Relaxed structures: Ca3CdF8

A uniaxial stress strained Ca3CdF8 along [001]. Positive strain is tensile. Indices refer to the conventional cell of the ordered crystal (Cmmm). On the cubic axes of the simpler crystal in which Cd and Ca aren't told apart, [001] is of the type <110>. The atoms and the rest of the lattice relaxed, so that the only stress is the imposed one.

Ca3CdF8 (Cmmm), -1% uniaxial strain along [001], relaxed in PBE (VASP):
{"group": "Cmmm", "cell": {"a": 7.842, "b": 11.037, "c": 3.855}, "sites": [["Ca", "2d", 0, 0, 0.5], ["Ca", "4e", 0.25, 0.25, 0], ["Cd", "2c", 0, 0.5, 0.5], ["F", "4i", 0, 0.1258, 0], ["F", "4i", 0, 0.3746, 0], ["F", "8q", 0.2499, 0.1247, 0.5]]}

Ca3CdF8 (Cmmm), -2% uniaxial strain along [001], relaxed in PBE (VASP):
{"group": "Cmmm", "cell": {"a": 7.885, "b": 11.055, "c": 3.816}, "sites": [["Ca", "2d", 0, 0, 0.5], ["Ca", "4e", 0.25, 0.25, 0], ["Cd", "2c", 0, 0.5, 0.5], ["F", "4i", 0, 0.1264, 0], ["F", "4i", 0, 0.3741, 0], ["F", "8q", 0.2498, 0.1242, 0.5]]}

Ca3CdF8 (Cmmm), -3% uniaxial strain along [001], relaxed in PBE (VASP):
{"group": "Cmmm", "cell": {"a": 7.928, "b": 11.075, "c": 3.777}, "sites": [["Ca", "2d", 0, 0, 0.5], ["Ca", "4e", 0.25, 0.25, 0], ["Cd", "2c", 0, 0.5, 0.5], ["F", "4i", 0, 0.127, 0], ["F", "4i", 0, 0.3737, 0], ["F", "8q", 0.2497, 0.1237, 0.5]]}

Ca3CdF8 (Cmmm), -3% uniaxial strain along [001], other dimensions held, relaxed in PBE (VASP):
{"group": "Cmmm", "cell": {"a": 7.8, "b": 11.022, "c": 3.777}, "sites": [["Ca", "2d", 0, 0, 0.5], ["Ca", "4e", 0.25, 0.25, 0], ["Cd", "2c", 0, 0.5, 0.5], ["F", "4i", 0, 0.1265, 0], ["F", "4i", 0, 0.3738, 0], ["F", "8q", 0.2497, 0.1241, 0.5]]}
